Relaxed structures: HfZrRuRh

Films of HfZrRuRh with (110) faces were cut to different thicknesses. Each has the bulk's composition, and bare surfaces. The in-plane lattice was held at the bulk's, and all atoms relaxed.

HfZrRuRh (F-43m), relaxed in PBEsol:
{"group": "F-43m", "cell": {"a": 6.461}, "sites": [["Hf", "4a", 0, 0, 0], ["Rh", "4d", 0.25, 0.25, 0.75], ["Ru", "4c", 0.25, 0.25, 0.25], ["Zr", "4b", 0, 0, 0.5]]}

The (110) surface of HfZrRuRh (F-43m), 4.6 Å film, relaxed in r2SCAN:
8
Lattice="6.5074 0 0 0 4.6015 0 0 0 15.2844" pbc="T T F"
Hf 3.26 2.301 6.531
Zr 6.506 2.301 6.467
Rh 1.657 0 6.665
Ru 4.845 0 6.72
Ru 1.591 2.301 8.564
Rh 4.911 2.301 8.62
Hf 0.006 0 8.754
Zr 3.252 0 8.818

The (110) surface of HfZrRuRh (F-43m), 4.6 Å film, relaxed in PBEsol:
8
Lattice="6.4613 0 0 0 4.5688 0 0 0 15.2844" pbc="T T F"
Hf 3.237 2.284 6.527
Zr 6.46 2.284 6.476
Rh 1.643 0 6.672
Ru 4.813 0 6.733
Ru 1.583 2.284 8.552
Rh 4.874 2.284 8.612
Hf 0.007 0 8.757
Zr 3.229 0 8.809

The (110) surface of HfZrRuRh (F-43m), 6.9 Å film, relaxed in r2SCAN:
12
Lattice="6.5074 0 0 0 4.6015 0 0 0 17.5688" pbc="T T F"
Zr 6.488 2.301 6.414
Hf 3.257 2.301 6.473
Rh 1.637 0 6.655
Ru 4.87 0 6.664
Zr 3.275 0 8.784
Hf 6.501 0 8.784
Ru 1.63 2.301 8.784
Rh 4.896 2.301 8.784
Rh 1.637 0 10.914
Ru 4.87 0 10.905
Hf 3.257 2.301 11.096
Zr 6.488 2.301 11.155

The (110) surface of HfZrRuRh (F-43m), 6.9 Å film, relaxed in PBEsol:
12
Lattice="6.4613 0 0 0 4.5688 0 0 0 17.5688" pbc="T T F"
Zr 6.442 2.284 6.441
Hf 3.235 2.284 6.488
Rh 1.625 0 6.664
Ru 4.836 0 6.674
Zr 3.25 0 8.784
Hf 6.455 0 8.784
Ru 1.617 2.284 8.784
Rh 4.86 2.284 8.784
Rh 1.625 0 10.905
Ru 4.836 0 10.895
Hf 3.235 2.284 11.081
Zr 6.442 2.284 11.128

The (110) surface of HfZrRuRh (F-43m), 9.1 Å film, relaxed in r2SCAN:
16
Lattice="6.5074 0 0 0 4.6015 0 0 0 19.8532" pbc="T T F"
Hf 3.26 2.301 6.449
Zr 6.487 2.301 6.379
Rh 1.64 0 6.662
Ru 4.864 0 6.691
Hf 6.507 0 8.737
Ru 1.627 2.301 8.741
Zr 3.263 0 8.764
Rh 4.889 2.301 8.763
Rh 1.636 0 11.09
Ru 4.88 0 11.113
Zr 0.009 2.301 11.089
Hf 3.253 2.301 11.116
Ru 1.61 2.301 13.163
Rh 4.894 2.301 13.191
Hf 0.007 0 13.405
Zr 3.234 0 13.474

The (110) surface of HfZrRuRh (F-43m), 9.1 Å film, relaxed in PBEsol:
16
Lattice="6.4613 0 0 0 4.5688 0 0 0 19.8532" pbc="T T F"
Zr 6.444 2.284 6.416
Hf 3.237 2.284 6.474
Rh 1.627 0 6.68
Ru 4.831 0 6.712
Ru 1.615 2.284 8.742
Zr 3.239 0 8.775
Hf 6.46 0 8.753
Rh 4.855 2.284 8.774
Rh 1.624 0 11.08
Ru 4.845 0 11.111
Zr 0.008 2.284 11.078
Hf 3.23 2.284 11.1
Ru 1.6 2.284 13.141
Rh 4.857 2.284 13.173
Hf 0.006 0 13.379
Zr 3.213 0 13.437
